Tetragonal Fe2PdNi2 from first principles

The starting structure is a calculated one from the Alexandria database (agm002976458).

We optimised the atoms and lattice with plane-wave PBEsol in VASP, keeping the symmetry. We then ran r2SCAN (VASP) and TASK (VASP) on the result. For comparison we relaxed it with the machine-learned potential MACE-MPA-0.

Computing times, on virtual CPUs of a shared Intel Xeon server
Method | k-points | One run
PBEsol (VASP) | 5×5×12 | not given
r2SCAN (VASP) | 5×5×12 | not given
TASK (VASP) | 5×5×12 | not given
MACE-MPA-0 | n/a | under 1 s on 1 CPU
PBEsol+DMFT (w2dynamics) | 14×6×6 | 9.6 min on 16 CPUs
One run is the wall time to compute the 10-atom cell from scratch, at fixed geometry with those k-points, plus any analysis of its bands, orbitals and charges, which differs between methods. DMFT's k-points and times are for primitive cells, which can have fewer atoms, and one run covers its bands and all the iterations of its loop.

TASK is a meta-GGA for band gaps, whose exchange depends strongly on the kinetic energy density, with LDA correlation. The density of states is a broadened average over interpolated bands, and can be 20% or more from the value at the Fermi level itself. The spins were started parallel, and another order may lie lower.

The crystal is tetragonal (P4/mbm). Its primitive cell in extended XYZ format, in Å:
10
Lattice="6.7398 0 0 0 6.7398 0 0 0 2.6197" pbc="T T T"
Fe 1.145 4.515 0
Fe 5.595 2.225 0
Fe 2.225 1.145 0
Fe 4.515 5.595 0
Ni 2.517 5.887 1.31
Ni 4.223 0.853 1.31
Ni 0.853 2.517 1.31
Ni 5.887 4.223 1.31
Pd 0 0 1.31
Pd 3.37 3.37 1.31

At 0 K, PBEsol finds no imaginary vibration at the zone centre. In PBEsol it is unstable against its elements.

Formation energy (eV/atom): PBEsol gives 0.036, MACE-MPA-0 gives 0.012
Spin moment per atom (μB): PBEsol gives 1.47, r2SCAN gives 1.59, TASK gives 1.63
Volume per atom (Å³): PBEsol gives 11.90, MACE-MPA-0 gives 12.70
Bulk modulus (GPa): MACE-MPA-0 gives 164
Density of states at E_F (states/eV per atom): PBEsol gives 0.73, r2SCAN gives 0.50, TASK gives 0.43
Highest phonon at Γ (cm⁻¹): PBEsol gives 356, MACE-MPA-0 gives 313

It has no band gap in PBEsol, and the states at the Fermi level are mainly Fe d and Ni d. Dynamical mean-field theory (PBEsol+DMFT in w2dynamics; U = 6.6 eV and J = 0.82 eV on Fe d; U = 8.5 eV and J = 0.93 eV on Ni d; U = 5.1 eV and J = 0.7 eV on Pd d) describes the paramagnet at 600 K. Such results depend on U and J. The paramagnet is a bad metal, in which d electrons of Fe scatter too strongly to form quasiparticles, so it has no mass enhancement. It has unscreened d moments of up to 2.5 μB.